Computed properties of C7H6FN3O4S2 (P1)

This crystal was built from C7H6ClN3O4S2 (P1) by replacing Cl by F.

Method
The geometry is from r2SCAN+D3(BJ) (our DFT code, 500 eV cutoff). Single-point runs followed with the hybrid HSE06+D3(BJ) (VASP).

Computing times, on virtual CPUs of a shared AMD EPYC server
Method | k-points | One run
r2SCAN+D3(BJ) (our DFT code) | 5×4×3 | 1.8 min on 1 CPU
r2SCAN+D3(BJ)-ATM (our DFT code) | 5×4×3 | 1.7 min on 2 CPUs
TASK (VASP) | 5×4×3 | not given
DSH (VASP) | 3×2×2 | not given
HSE06+D3(BJ) (VASP) | 3×2×2 | not given
HSE06+BSE (VASP) | 5×4×3 | not given
One run is the wall time to compute the 23-atom cell from scratch, at fixed geometry with those k-points, plus any analysis of its bands, orbitals and charges, which differs between methods. One run of DSH (VASP) leaves out the run for its permittivity. The time of a method with +BSE in its name includes its semilocal bands and screening, but not the run whose gap it borrows.

The formation energy's elemental references include diamond-cubic C and the S8 molecule.

Structure
The crystal is triclinic (P1). Its primitive cell in POSCAR format:
C7H6FN3O4S2
1.0
0.8743 -4.7516 0.0398
6.1756 -0.1282 -0.1643
2.1429 -0.6495 8.5582
H C N O S F
6 7 3 4 2 1
Direct
0.5065 0.574 0.3604
0.1459 0.646 0.5432
0.9466 0.0746 0.3138
0.2874 0.9432 0.277
0.4075 0.8019 0.8927
0.8557 0.5794 0.7823
0.4724 0.4366 0.456
0.1903 0.3378 0.6959
0.3487 0.1194 0.7296
0.2881 0.9717 0.8668
0.0678 0.0391 0.9716
0.9157 0.2593 0.938
0.9725 0.4086 0.8033
0.6481 0.2465 0.4614
0.2512 0.4837 0.5589
0.0776 0.9344 0.2864
0.865 0.9246 0.6589
0.4886 0.8783 0.5156
0.16 0.6342 0.1329
0.6811 0.8667 0.1636
0.6017 0.0234 0.5899
0.9846 0.8479 0.1434
0.7093 0.3293 0.0403

Stability
At 0 K, rVV10 in our DFT code finds no imaginary vibration at the zone centre.

Properties
Band gap (eV): r2SCAN+D3(BJ) gives 3.73, HSE06+D3(BJ) gives 4.58
Formation energy (eV/atom): r2SCAN+D3(BJ) gives −0.437
Volume per atom (Å³): r2SCAN+D3(BJ) gives 10.94
Bulk modulus (GPa): r2SCAN+D3(BJ) gives 15

In r2SCAN+D3(BJ) the gap is indirect; the valence edge is mainly C p, N p and O p; the conduction edge is mainly C p. The hybrid DSH in the program VASP disagrees on the band gap, giving 6.40 eV. Excitons were added by the Bethe-Salpeter equation (HSE06+BSE, in VASP), on PBEsol bands moved rigidly to the gap of HSE06+D3(BJ). In tests, such excitons' binding energies lay up to 35% above those of published calculations. The ions are held still. In a polar crystal their screening weakens the real binding, at times severalfold if it is well under 1 eV. The equation's k-mesh and limited bands can put its refractive index 5% off, or 10% near the absorption edge. HSE06's gap is often 1 to 3 eV too narrow in a wide-gap crystal, and about 1 eV in a thin film, which puts the excitons too low by as much, and an index up to 15% too high. In HSE06+BSE, the lowest direct exciton's binding energy is 1.64 eV, the lowest bright exciton's energy is 3.04 eV and the mean refractive index at 589 nm is 1.90. The binding energy counts from the smallest direct gap, and that exciton is bright.